Triclinic Co4TiSiO8 from first principles

The starting structure is that of Ni4TiGeO8 (F-43m), with Ni replaced by Co, and Ge replaced by Si.

VASP relaxed the atoms and the lattice in PBE+U, with PBE PAW potentials (O, Si, Ti_pv, Co), a 520 eV cutoff, Gaussian smearing of 0.05 eV, U = 3.32 eV on Co d and 5×5×5 k-points along the computed cell's own vectors. The spins are collinear and spin–orbit coupling is left out, so no moment has an orbital part. An atom's moment is the part within a sphere round it, so the atoms' moments needn't add up to the cell's. In a test, such moments on V to Ni lay typically 0.2 to 0.4 μB from measured ordered moments. In a test, a search of spin orders like the one below ended with antiparallel spins for three in four known antiferromagnets, and with parallel ones for seven in eight ferromagnets.

Computing times, on virtual CPUs of a shared server
Method | k-points | Work | Runs | Total CPU time
PBE+U (VASP) | 5×5×5 | 1 cell of 28 atoms, relaxed | 17 | 73 h
A total includes any relaxation, mostly from another method's geometry, and further runs for band edges, spin states, other properties or references, whose cells and meshes can differ.

The relaxed crystal lies within 0.1 Å of the higher symmetry F-43m. In a test of crystals so near a higher symmetry, about one in twenty had stopped over 1 meV per atom short of its minimum. The PBE+U formation energy is against the pure elements, each relaxed by the same method but with no U on Co. It includes the fitted corrections of Wang et al. (2021) that the Materials Project uses: −0.687 eV for each O and −1.638 eV for each Co. In a test on known compounds, such values lay typically 0.05 eV per atom from measured enthalpies, and over 0.18 in one case of ten. It doesn't show whether the crystal is stable against other compounds.

Net spin moment of the 28-atom cell: PBE+U gives 0.00 μB
Formation energy: PBE+U gives −2.168 eV/atom
Volume: PBE+U gives 10.42 Å³ per atom

In PBE+U the state given has antiparallel spins that cancel, and a gap at the computed k-points. Its spins started with sizes of 4 μB on Co. The cell was doubled to hold this order. The crystal was first relaxed from a start with parallel spins, and two other patterns of signs were then tried at that geometry. The lower lay 67 meV per atom of Co below the first state, so it was relaxed in its turn and was taken further. The first had parallel spins, with a net moment of 24.00 μB for this cell. An order that wasn't tried may lie lower. While the symmetry was kept, the lowest of these states had partly filled d levels and no gap. So it was relaxed again with no symmetry, which lets the d orbitals fill otherwise. That lowered it by 64 meV per atom, and gave the structure and values here. The orders weren't compared again. Any distortions of under 0.02 Å were then averaged out. The crystal started in the space group F-43m and ended in P1. That change may belong to this one state at 0 K, and need not be seen in a sample.

The crystal is triclinic (P1). Its 28-atom cell in POSCAR format:
Co4TiSiO8
1.0
0.0018 4.1848 4.1806
4.1703 -4.1721 -0.0109
8.3692 4.1899 -4.1821
O Si Ti Co
16 2 2 8
Direct
0.8074 0.1281 0.0645
0.3178 0.1282 0.0643
0.808 0.6195 0.0635
0.5628 0.1302 0.3095
0.0474 0.6336 0.3161
0.5815 0.6334 0.3169
0.0469 0.0983 0.3176
0.3143 0.6316 0.0497
0.3083 0.1248 0.5644
0.8177 0.1257 0.5637
0.308 0.6155 0.5631
0.0629 0.1278 0.8098
0.5478 0.6326 0.8171
0.0826 0.6323 0.8172
0.5481 0.098 0.8175
0.8148 0.631 0.5494
0.8731 0.7492 0.375
0.3732 0.7486 0.8755
0.9993 0.0015 0.0005
0.4993 0.9988 0.5002
0.4359 0.3773 0.1873
0.9372 0.377 0.1877
0.4351 0.8738 0.1893
0.1869 0.3722 0.4368
0.9352 0.3739 0.688
0.4373 0.3743 0.688
0.935 0.8708 0.6883
0.6868 0.3761 0.9371

Spin moments in μB, in the same order of atoms:
PBE+U: 0.03 0.03 0.03 0.10 0.08 0.09 0.08 0.08 −0.03 −0.03 −0.03 −0.09 −0.09 −0.09 −0.08 −0.08 0.01 −0.01 0.00 0.00 2.71 2.71 2.71 2.71 −2.71 −2.71 −2.72 −2.71